Relaxed structures: Al2In2PAs2Sb

In Al2In2PAs2Sb, every P atom was replaced by N or Bi. Each began in the structure of Al2In2PAs2Sb, and the atoms and the lattice relaxed within its symmetry.

Al2In2BiAs2Sb (Pmm2), relaxed in PBE (VASP):
{"group": "Pmm2", "cell": {"a": 4.433, "b": 8.744, "c": 6.267}, "sites": [["Al", "1c", 0.5, 0, 0.4858], ["Al", "1d", 0.5, 0.5, 0.4735], ["As", "2h", 0.5, 0.2472, 0.2689], ["Bi", "1b", 0, 0.5, 0.7302], ["In", "2g", 0, 0.2449, 0.0219], ["Sb", "1a", 0, 0, 0.7289]]}
